Ga3AlN3P (Ima2)

This crystal was built from Ga3AlN3P (R3m; itself made from Ga3AlN4 by substitution) by rearranging the N and P atoms into a pattern of space group Cc.

Structure relaxed by r2SCAN in the program VASP. Also run on that structure: the hybrid HSE06 (VASP). Relaxed separately: PBEsol (VASP).

Computing times, on virtual CPUs of a shared Intel Xeon server
Method | k-points | One run
r2SCAN (VASP) | 5×5×5 | 7.3 min on 2 CPUs
PBEsol (VASP) | 5×5×5 | 4.6 min on 2 CPUs
mBJ (VASP) | 5×5×5 | 6.6 min on 2 CPUs
HLE17 (VASP) | 5×5×5 | 9.5 min on 2 CPUs
HSE12 (VASP) | 3×3×3 | 8.7 min on 16 CPUs
HSE06 (VASP) | 3×3×3 | 7.4 min on 16 CPUs
One run is the wall time to compute the 16-atom cell from scratch, at fixed geometry with those k-points, plus any analysis of its bands, orbitals and charges, which differs between methods.

The formation energy's elemental references include orthorhombic P.

Property | Method and value
Band gap (eV) | r2SCAN gives 0.00, HSE06 gives 0.21, PBEsol gives 0.00
Formation energy (eV/atom) | r2SCAN gives −0.584, PBEsol gives −0.507
Volume per atom (Å³) | r2SCAN gives 13.25, PBEsol gives 13.19

It has no band gap in r2SCAN. The hybrid HSE12 in the program VASP disagrees on the band gap, giving 0.48 eV.

At 0 K, the machine-learned potential MACE-MPA-0+D3(BJ) finds no imaginary vibration at the zone centre. In r2SCAN another ordering, of space group R3m, lies 20 meV/atom lower.

The crystal is orthorhombic (Ima2). Its primitive cell in POSCAR format:
Ga3AlN3P
1.0
-3.3122 5.8058 -0.006
3.3719 5.8402 0
-3.3368 1.9265 -5.4491
N P Al Ga
6 2 2 6
Direct
0.7577 0.6209 0.3769
0.7577 0.1213 0.8769
0.2411 0.1359 0.3795
0.2411 0.1231 0.8795
0.7577 0.6209 0.8653
0.7577 0.1213 0.3653
0.2439 0.6303 0.878
0.2439 0.6258 0.378
0.9741 0.0385 0.0129
0.9741 0.4874 0.5129
0.4981 0.0009 0.5009
0.5458 0.4771 0.9771
0.5458 0.4771 0.4771
0.4981 0.0009 0.0009
0.9815 0.0297 0.5092
0.9815 0.4887 0.0092